Relaxed structures: InSb3S2Te4

In InSb3S2Te4, a fraction x of the S atoms was replaced by Se. Every composition used one cell of 10 atoms with 2 of these sites, and the atoms and the lattice relaxed.

InSb3SeSTe4 (Pm), relaxed in rev-vdW-DF2 (VASP):
{"group": "Pm", "cell": {"a": 7.244, "b": 4.214, "c": 10.173, "beta": 103.44}, "sites": [["In", "1a", 0.5841, 0, 0.8021], ["S", "1b", 0.2816, 0.5, 0.3384], ["Sb", "1a", 0.3913, 0, 0.2066], ["Sb", "1b", 0.1005, 0.5, 0.7902], ["Sb", "1b", 0.915, 0.5, 0.2038], ["Se", "1a", 0.2186, 0, 0.6432], ["Te", "1a", 0.0009, 0, 0.9936], ["Te", "1a", 0.802, 0, 0.3805], ["Te", "1b", 0.5073, 0.5, 0.005], ["Te", "1b", 0.6987, 0.5, 0.6366]]}

InSb3SeSTe4 (Pm), relaxed in r2SCAN+D3(BJ) (VASP):
{"group": "Pm", "cell": {"a": 7.189, "b": 4.171, "c": 10.346, "beta": 103.37}, "sites": [["In", "1a", 0.5855, 0, 0.8065], ["S", "1b", 0.2815, 0.5, 0.3282], ["Sb", "1a", 0.3918, 0, 0.2019], ["Sb", "1b", 0.0998, 0.5, 0.795], ["Sb", "1b", 0.9128, 0.5, 0.199], ["Se", "1a", 0.2199, 0, 0.6538], ["Te", "1a", 0.0001, 0, 0.9947], ["Te", "1a", 0.8003, 0, 0.3717], ["Te", "1b", 0.5081, 0.5, 0.0034], ["Te", "1b", 0.7001, 0.5, 0.6457]]}

InSb3Se2Te4 (Pm), relaxed in HSE06+D3 (VASP):
{"group": "Pm", "cell": {"a": 7.207, "b": 4.173, "c": 10.381, "beta": 103.16}, "sites": [["In", "1a", 0.5849, 0, 0.8045], ["Sb", "1a", 0.3939, 0, 0.1981], ["Sb", "1b", 0.1017, 0.5, 0.7981], ["Sb", "1b", 0.9049, 0.5, 0.1942], ["Se", "1a", 0.2189, 0, 0.6581], ["Se", "1b", 0.2851, 0.5, 0.3393], ["Te", "1a", 0.0002, 0, 0.9951], ["Te", "1a", 0.7947, 0, 0.3648], ["Te", "1b", 0.5092, 0.5, 0.9993], ["Te", "1b", 0.7066, 0.5, 0.6485]]}

InSb3Se2Te4 (Pm), relaxed in rev-vdW-DF2 (VASP):
{"group": "Pm", "cell": {"a": 7.294, "b": 4.241, "c": 10.142, "beta": 103.23}, "sites": [["In", "1a", 0.5843, 0, 0.7995], ["Sb", "1a", 0.3931, 0, 0.2047], ["Sb", "1b", 0.1025, 0.5, 0.7906], ["Sb", "1b", 0.9077, 0.5, 0.2004], ["Se", "1a", 0.2193, 0, 0.6427], ["Se", "1b", 0.2842, 0.5, 0.3548], ["Te", "1a", 0.0012, 0, 0.9929], ["Te", "1a", 0.7979, 0, 0.3776], ["Te", "1b", 0.5066, 0.5, 0.0004], ["Te", "1b", 0.703, 0.5, 0.6363]]}

InSb3Se2Te4 (Pm), relaxed in r2SCAN+D3(BJ) (VASP):
{"group": "Pm", "cell": {"a": 7.234, "b": 4.194, "c": 10.33, "beta": 103.18}, "sites": [["In", "1a", 0.5865, 0, 0.8044], ["Sb", "1a", 0.3942, 0, 0.2006], ["Sb", "1b", 0.1017, 0.5, 0.7954], ["Sb", "1b", 0.9055, 0.5, 0.1949], ["Se", "1a", 0.2211, 0, 0.6541], ["Se", "1b", 0.2838, 0.5, 0.3439], ["Te", "1a", 0.7962, 0, 0.3683], ["Te", "1a", 0, 0, 0.9938], ["Te", "1b", 0.5072, 0.5, 0.9993], ["Te", "1b", 0.704, 0.5, 0.6454]]}
